Relaxed structures: WPdPt

Biaxial strain was applied to WPdPt in the (100) plane. Positive strain is tensile. Indices refer to the conventional cell of the ordered crystal (Cmcm). The atoms and the rest of the lattice relaxed, so that the only stress is the imposed one.

WPdPt (Cmcm), relaxed in HSEsol (our DFT code):
{"group": "Cmcm", "cell": {"a": 2.717, "b": 14.447, "c": 4.443}, "sites": [["Pd", "4c", 0, 0.2214, 0.25], ["Pt", "4c", 0, 0.4474, 0.75], ["W", "4c", 0, 0.1145, 0.75]]}

WPdPt (Cmcm), +1.2% biaxial strain in the (100) plane, relaxed in r2SCAN (our DFT code):
{"group": "Cmcm", "cell": {"a": 2.721, "b": 14.787, "c": 4.542}, "sites": [["Pd", "4c", 0, 0.2213, 0.25], ["Pt", "4c", 0, 0.4476, 0.75], ["W", "4c", 0, 0.1141, 0.75]]}

WPdPt (Cmcm), +1.2% biaxial strain in the (100) plane, relaxed in PBEsol (our DFT code):
{"group": "Cmcm", "cell": {"a": 2.713, "b": 14.698, "c": 4.518}, "sites": [["Pd", "4c", 0, 0.2212, 0.25], ["Pt", "4c", 0, 0.4476, 0.75], ["W", "4c", 0, 0.1143, 0.75]]}

WPdPt (Cmcm), +1.2% biaxial strain in the (100) plane, relaxed in HSEsol (our DFT code):
{"group": "Cmcm", "cell": {"a": 2.697, "b": 14.622, "c": 4.497}, "sites": [["Pd", "4c", 0, 0.221, 0.25], ["Pt", "4c", 0, 0.4479, 0.75], ["W", "4c", 0, 0.1146, 0.75]]}

WPdPt (Cmcm), +2.4% biaxial strain in the (100) plane, relaxed in r2SCAN (our DFT code):
{"group": "Cmcm", "cell": {"a": 2.704, "b": 14.962, "c": 4.596}, "sites": [["Pd", "4c", 0, 0.2211, 0.25], ["Pt", "4c", 0, 0.4481, 0.75], ["W", "4c", 0, 0.1141, 0.75]]}

WPdPt (Cmcm), +2.4% biaxial strain in the (100) plane, relaxed in PBEsol (our DFT code):
{"group": "Cmcm", "cell": {"a": 2.695, "b": 14.872, "c": 4.572}, "sites": [["Pd", "4c", 0, 0.2209, 0.25], ["Pt", "4c", 0, 0.448, 0.75], ["W", "4c", 0, 0.1144, 0.75]]}

WPdPt (Cmcm), +2.4% biaxial strain in the (100) plane, relaxed in HSEsol (our DFT code):
{"group": "Cmcm", "cell": {"a": 2.681, "b": 14.795, "c": 4.55}, "sites": [["Pd", "4c", 0, 0.2206, 0.25], ["Pt", "4c", 0, 0.4485, 0.75], ["W", "4c", 0, 0.1146, 0.75]]}

WPdPt (Cmcm), +3.6% biaxial strain in the (100) plane, relaxed in r2SCAN (our DFT code):
{"group": "Cmcm", "cell": {"a": 2.689, "b": 15.137, "c": 4.65}, "sites": [["Pd", "4c", 0, 0.2209, 0.25], ["Pt", "4c", 0, 0.4485, 0.75], ["W", "4c", 0, 0.114, 0.75]]}

WPdPt (Cmcm), +3.6% biaxial strain in the (100) plane, relaxed in PBEsol (our DFT code):
{"group": "Cmcm", "cell": {"a": 2.68, "b": 15.047, "c": 4.625}, "sites": [["Pd", "4c", 0, 0.2207, 0.25], ["Pt", "4c", 0, 0.4485, 0.75], ["W", "4c", 0, 0.1144, 0.75]]}

WPdPt (Cmcm), +3.6% biaxial strain in the (100) plane, relaxed in LDA (VASP):
{"group": "Cmcm", "cell": {"a": 2.661, "b": 14.967, "c": 4.599}, "sites": [["Pd", "4c", 0, 0.2207, 0.25], ["Pt", "4c", 0, 0.4484, 0.75], ["W", "4c", 0, 0.1147, 0.75]]}

WPdPt (Cmcm), +3.6% biaxial strain in the (100) plane, relaxed in HSE06 (our DFT code):
{"group": "Cmcm", "cell": {"a": 2.686, "b": 15.074, "c": 4.636}, "sites": [["Pd", "4c", 0, 0.2202, 0.25], ["Pt", "4c", 0, 0.4491, 0.75], ["W", "4c", 0, 0.1141, 0.75]]}

WPdPt (Cmcm), +3.6% biaxial strain in the (100) plane, relaxed in HSEsol (our DFT code):
{"group": "Cmcm", "cell": {"a": 2.667, "b": 14.968, "c": 4.603}, "sites": [["Pd", "4c", 0, 0.2203, 0.25], ["Pt", "4c", 0, 0.449, 0.75], ["W", "4c", 0, 0.1145, 0.75]]}

WPdPt (Cmcm), +3.6% biaxial strain in the (100) plane, other dimensions held, relaxed in r2SCAN (our DFT code):
{"group": "Cmcm", "cell": {"a": 2.741, "b": 15.137, "c": 4.65}, "sites": [["Pd", "4c", 0, 0.2213, 0.25], ["Pt", "4c", 0, 0.4482, 0.75], ["W", "4c", 0, 0.1135, 0.75]]}

WPdPt (Cmcm), +3.6% biaxial strain in the (100) plane, other dimensions held, relaxed in PBEsol (our DFT code):
{"group": "Cmcm", "cell": {"a": 2.733, "b": 15.047, "c": 4.625}, "sites": [["Pd", "4c", 0, 0.2211, 0.25], ["Pt", "4c", 0, 0.4482, 0.75], ["W", "4c", 0, 0.1139, 0.75]]}

WPdPt (Cmcm), +3.6% biaxial strain in the (100) plane, other dimensions held, relaxed in HSEsol (our DFT code):
{"group": "Cmcm", "cell": {"a": 2.717, "b": 14.968, "c": 4.603}, "sites": [["Pd", "4c", 0, 0.2206, 0.25], ["Pt", "4c", 0, 0.4488, 0.75], ["W", "4c", 0, 0.114, 0.75]]}
